Crystal record: Mg2YLu2In (P3m1)

This crystal was built from Mg2Y3In (P-3m1) by replacing 66.7% of the Y by Lu in an ordered pattern.

Method
The geometry is from r2SCAN (our DFT code, 500 eV cutoff) under symmetry constraints. Values from the hybrid HSE06 (our DFT code) and PBEsol (our DFT code) follow a separate relaxation.

Computing times, on virtual CPUs of a shared AMD EPYC server
Method | k-points | One run
r2SCAN (our DFT code) | 8×8×6 | 63 s on 1 CPU
PBEsol (our DFT code) | 8×8×6 | 43 s on 1 CPU
r2SCAN+D3(BJ)-ATM (our DFT code) | 8×8×6 | 41 s on 1 CPU
MS-PBEl (VASP) | 8×8×6 | not given
HSE06 (our DFT code) | 7×7×5 | 66 s on 6 CPUs
One run is the wall time to compute the 6-atom cell from scratch, at fixed geometry with those k-points, plus any analysis of its bands, orbitals and charges, which differs between methods.

HSE06 tends to make a metal's bands too wide and its moments too large, so a GGA is often nearer to measurement. The density of states is a broadened average over interpolated bands, and can be 20% or more from the value at the Fermi level itself.

Structure
data_Mg2YLu2In
_symmetry_space_group_name_H-M 'P3m1'
_symmetry_Int_Tables_number 156
_cell_length_a 5.254
_cell_length_b 5.254
_cell_length_c 6.448
_cell_angle_alpha 90
_cell_angle_beta 90
_cell_angle_gamma 120
loop_
_atom_site_label
_atom_site_fract_x
_atom_site_fract_y
_atom_site_fract_z
Mg1 0.3333 0.6667 0.8458
Mg2 0.6667 0.3333 0.1535
Lu1 0 0 0.0075
Lu2 0.3333 0.6667 0.3274
Y1 0.6667 0.3333 0.6654
In1 0 0 0.5004

Properties
Property | Method and value
Formation energy (eV/atom) | r2SCAN gives −0.278, HSE06 gives −0.289, PBEsol gives −0.228
Volume per atom (Å³) | r2SCAN gives 25.69, HSE06 gives 26.00, PBEsol gives 24.86
Bulk modulus (GPa) | HSE06 gives 52, PBEsol gives 54
Density of states within 0.4 eV of E_F (states/eV per atom) | r2SCAN gives 0.69, HSE06 gives 0.56, PBEsol gives 0.79
Shear modulus (GPa) | HSE06 gives 33, PBEsol gives 30
Debye temperature from elasticity (K) | HSE06 gives 254, PBEsol gives 241

It has no band gap in r2SCAN, and the states at the Fermi level are mainly Lu d and Y d. It has none in HSE06 either.

Stability
At 0 K, r2SCAN finds no imaginary vibration at the zone centre.